Relaxed structures: Sn3ZnO4

In Sn3ZnO4, every Zn atom was replaced by Mg, Cu or Cd. Each began in the structure of Sn3ZnO4, and the atoms and the lattice relaxed within its symmetry.

Sn3MgO4 (P4mm), unstable to distortion according to a learned potential, relaxed in PBE+D3(BJ) (VASP):
{"group": "P4mm", "cell": {"a": 5.42, "c": 4.676}, "sites": [["Mg", "1a", 0, 0, 0.8623], ["O", "4d", 0.2502, 0.2502, 0.9861], ["Sn", "1b", 0.5, 0.5, 0.7385], ["Sn", "2c", 0, 0.5, 0.2275]]}

Sn3CdO4 (P4mm), held on the lattice of Sn3ZnO4, relaxed in PBE+D3(BJ) (VASP):
{"group": "P4mm", "cell": {"a": 5.432, "c": 4.662}, "sites": [["Cd", "1a", 0, 0, 0.7525], ["O", "4d", 0.2559, 0.2559, 0.0043], ["Sn", "1b", 0.5, 0.5, 0.7558], ["Sn", "2c", 0, 0.5, 0.2372]]}
